Relaxed structures: Ge2N2O

Biaxial strain was applied to Ge2N2O in the (001) plane. Positive strain is tensile. The atoms and the rest of the lattice relaxed, so that the only stress is the imposed one.

Ge2N2O (Cmc21), +0.5% biaxial strain in the (001) plane, relaxed in PBE (GPAW):
{"group": "Cmc2_1", "cell": {"a": 9.507, "b": 5.879, "c": 5.19}, "sites": [["Ge", "8b", 0.1747, 0.1541, 0.2246], ["N", "8b", 0.2081, 0.1288, 0.8741], ["O", "4a", 0, 0.2418, 0.3099]]}

Ge2N2O (Cmc21), +1.5% biaxial strain in the (001) plane, relaxed in PBE (GPAW):
{"group": "Cmc2_1", "cell": {"a": 9.601, "b": 5.937, "c": 5.176}, "sites": [["Ge", "8b", 0.1752, 0.1528, 0.7751], ["N", "8b", 0.2114, 0.1273, 0.1252], ["O", "4a", 0, 0.2325, 0.692]]}

Ge2N2O (Cmc21), +1.5% biaxial strain in the (001) plane, other dimensions held, relaxed in PBE (GPAW):
{"group": "Cmc2_1", "cell": {"a": 9.601, "b": 5.937, "c": 5.193}, "sites": [["Ge", "8b", 0.1754, 0.1526, 0.7751], ["N", "8b", 0.2119, 0.127, 0.1245], ["O", "4a", 0, 0.2322, 0.6935]]}
